Relaxed structures: AgTlSe2

Films of AgTlSe2 with (11-20) faces were cut to different thicknesses. Each has the bulk's composition, and bare surfaces. Indices refer to the conventional cell of the ordered crystal (R3m). The in-plane lattice was held at the bulk's, and all atoms relaxed.

The (11-20) surface of AgTlSe2 (R3m), 4.3 Å film, relaxed in PBEsol (GPAW):
8
Lattice="7.3955 -0.0006 0 -2.5406 7.0657 0 0 0 15.1696" pbc="T T F"
Se -1.181 5.809 6.088
Se 3.885 2.694 6.576
Tl 3.261 0.185 7.068
Ag -1.168 3.677 7.41
Ag 0.103 0.144 7.76
Tl 1.991 3.718 8.102
Se 2.615 6.227 8.594
Se 0.09 2.276 9.081

The (11-20) surface of AgTlSe2 (R3m), 6.5 Å film, relaxed in PBEsol (GPAW):
12
Lattice="7.3955 -0.0006 0 -2.5406 7.0657 0 0 0 17.3392" pbc="T T F"
Se -1.345 6.04 6.206
Se 3.784 2.792 6.455
Tl 3.295 0.262 6.875
Ag -1.326 3.741 7.198
Se 0.079 2.234 8.67
Tl 2.353 3.513 8.67
Se 2.599 6.248 8.67
Ag -1.992 6.494 8.67
Ag -1.326 3.741 10.142
Tl 3.295 0.262 10.464
Se 3.784 2.792 10.884
Se -1.345 6.04 11.133

The (11-20) surface of AgTlSe2 (R3m), 8.7 Å film, relaxed in PBEsol (GPAW):
16
Lattice="7.3955 -0.0006 0 -2.5406 7.0657 0 0 0 19.5088" pbc="T T F"
Se -1.307 5.9 6.093
Se 3.808 2.711 6.543
Tl 3.208 0.177 7.004
Ag -1.337 3.733 7.354
Ag -2.252 7.017 8.211
Tl 2.322 3.566 8.572
Se 2.595 6.284 8.665
Se 0.02 2.405 8.999
Se -1.251 5.937 10.51
Se 3.865 2.751 10.844
Tl 3.592 0.033 10.937
Ag -0.981 3.484 11.298
Ag -0.067 0.2 12.155
Tl 1.938 3.71 12.505
Se 2.538 6.244 12.965
Se -0.037 2.368 13.416
